Relaxed structures: Sn3Ge5

In Sn3Ge5, every Sn atom was replaced by Si or Pb. Each began in the structure of Sn3Ge5, and the atoms and the lattice relaxed within its symmetry.

Sn3Ge5 (R3m), relaxed in vdW-DF-C09 (SIESTA):
{"group": "R3m", "cell": {"a": 4.279, "c": 42.498}, "sites": [["Ge", "3a", 0, 0, 0.2499], ["Ge", "3a", 0, 0, 0.3087], ["Ge", "3a", 0, 0, 0.5071], ["Ge", "3a", 0, 0, 0.5657], ["Ge", "3a", 0, 0, 0.9929], ["Sn", "3a", 0, 0, 0.0557], ["Sn", "3a", 0, 0, 0.7516], ["Sn", "3a", 0, 0, 0.8184]]}

Si3Ge5 (R3m), relaxed in vdW-DF-C09 (SIESTA):
{"group": "R3m", "cell": {"a": 3.983, "c": 39.015}, "sites": [["Ge", "3a", 0, 0, 0.4386], ["Ge", "3a", 0, 0, 0.5022], ["Ge", "3a", 0, 0, 0.6865], ["Ge", "3a", 0, 0, 0.75], ["Ge", "3a", 0, 0, 0.9978], ["Si", "3a", 0, 0, 0.1892], ["Si", "3a", 0, 0, 0.25], ["Si", "3a", 0, 0, 0.9356]]}

Pb3Ge5 (R3m), unstable to distortion according to a learned potential, relaxed in vdW-DF-C09 (SIESTA):
{"group": "R3m", "cell": {"a": 3.919, "c": 51.595}, "sites": [["Ge", "3a", 0, 0, 0.253], ["Ge", "3a", 0, 0, 0.301], ["Ge", "3a", 0, 0, 0.5207], ["Ge", "3a", 0, 0, 0.5685], ["Ge", "3a", 0, 0, 0.986], ["Pb", "3a", 0, 0, 0.041], ["Pb", "3a", 0, 0, 0.7584], ["Pb", "3a", 0, 0, 0.8214]]}

Pb3Ge5 (R3m), held on the lattice of Sn3Ge5, relaxed in vdW-DF-C09 (SIESTA):
{"group": "R3m", "cell": {"a": 4.279, "c": 42.498}, "sites": [["Ge", "3a", 0, 0, 0.0116], ["Ge", "3a", 0, 0, 0.4319], ["Ge", "3a", 0, 0, 0.4893], ["Ge", "3a", 0, 0, 0.6928], ["Ge", "3a", 0, 0, 0.7505], ["Pb", "3a", 0, 0, 0.1786], ["Pb", "3a", 0, 0, 0.2467], ["Pb", "3a", 0, 0, 0.9485]]}
